Relaxed structures: PtIn2

Films of PtIn2 with (311) faces were cut to different thicknesses. Each has the bulk's composition, and bare surfaces. The in-plane lattice was held at the bulk's, and all atoms relaxed.

The (311) surface of PtIn2 (Fm-3m), 3.8 Å film, relaxed in r2SCAN:
6
Lattice="4.5298 0 0 -2.2649 7.5118 0 0 0 15.8782" pbc="T T F"
In 0 5.887 6.306
In 0 1.733 6.913
Pt 2.265 0.676 7.628
Pt 0 4.104 8.25
In 2.265 3.047 8.965
In 0 6.405 9.572

The (311) surface of PtIn2 (Fm-3m), 3.8 Å film, relaxed in PBEsol:
6
Lattice="4.507 0 0 -2.2535 7.474 0 0 0 15.8782" pbc="T T F"
In 0 5.847 6.326
In 0 1.741 6.906
Pt 2.254 0.677 7.609
Pt 0 4.08 8.269
In 2.254 3.015 8.972
In 0 6.383 9.552

The (311) surface of PtIn2 (Fm-3m), 5.8 Å film, relaxed in r2SCAN:
9
Lattice="4.5298 0 0 -2.2649 7.5118 0 0 0 17.797" pbc="T T F"
In 0 6.708 6.556
Pt 0 4.123 7.13
In 0 1.391 7.395
In 2.265 3.443 8.27
Pt 2.265 0.683 8.899
In 0 5.435 9.527
In 2.265 7.487 10.402
Pt 2.265 4.754 10.667
In 2.265 2.17 11.241

The (311) surface of PtIn2 (Fm-3m), 5.8 Å film, relaxed in PBEsol:
9
Lattice="4.507 0 0 -2.2535 7.474 0 0 0 17.797" pbc="T T F"
In 0 6.67 6.569
Pt 0 4.095 7.13
In 0 1.38 7.403
In 2.254 3.426 8.28
Pt 2.254 0.679 8.899
In 0 5.407 9.517
In 2.254 7.453 10.394
Pt 2.254 4.738 10.667
In 2.254 2.163 11.228

The (311) surface of PtIn2 (Fm-3m), 7.7 Å film, relaxed in r2SCAN:
12
Lattice="4.5298 0 0 -2.2649 7.5118 0 0 0 19.7159" pbc="T T F"
In 0 6.673 6.514
Pt 0 4.116 7.214
In 0 1.382 7.277
In 2.265 3.444 8.409
Pt 2.265 0.705 8.815
In 0 5.477 9.539
In 2.265 7.498 10.177
Pt 2.265 4.758 10.901
In 2.265 2.019 11.307
In 0 4.081 12.439
Pt 0 1.347 12.502
In 2.265 6.302 13.202

The (311) surface of PtIn2 (Fm-3m), 7.7 Å film, relaxed in PBEsol:
12
Lattice="4.507 0 0 -2.2535 7.474 0 0 0 19.7159" pbc="T T F"
In 0 6.639 6.534
Pt 0 4.094 7.218
In 0 1.376 7.296
In 2.254 3.433 8.417
Pt 2.254 0.706 8.819
In 0 5.451 9.537
In 2.254 7.459 10.179
Pt 2.254 4.73 10.896
In 2.254 2.003 11.299
In 0 4.059 12.419
Pt 0 1.342 12.498
In 2.254 6.27 13.182

The (311) surface of PtIn2 (Fm-3m), 9.6 Å film, relaxed in r2SCAN:
15
Lattice="4.5298 0 0 -2.2649 7.5118 0 0 0 21.6347" pbc="T T F"
In 0 6.734 6.509
Pt 0 4.137 7.144
In 0 1.403 7.35
In 2.265 3.469 8.359
Pt 2.265 0.741 8.878
In 0 5.522 9.45
In 0 0.005 10.316
Pt 2.265 4.78 10.817
In 2.265 2.043 11.319
In 0 4.038 12.185
Pt 0 1.308 12.757
In 2.265 6.091 13.276
In 2.265 0.646 14.285
Pt 0 5.423 14.491
In 0 2.827 15.125

The (311) surface of PtIn2 (Fm-3m), 9.6 Å film, relaxed in PBEsol:
15
Lattice="4.507 0 0 -2.2535 7.474 0 0 0 21.6347" pbc="T T F"
In 0 6.697 6.535
Pt 0 4.113 7.152
In 0 1.396 7.368
In 2.254 3.454 8.37
Pt 2.254 0.738 8.885
In 0 5.493 9.454
In 0 0.006 10.319
Pt 2.254 4.756 10.817
In 2.254 2.032 11.316
In 0 4.019 12.181
Pt 0 1.301 12.75
In 2.254 6.058 13.265
In 2.254 0.642 14.267
Pt 0 5.4 14.483
In 0 2.815 15.1
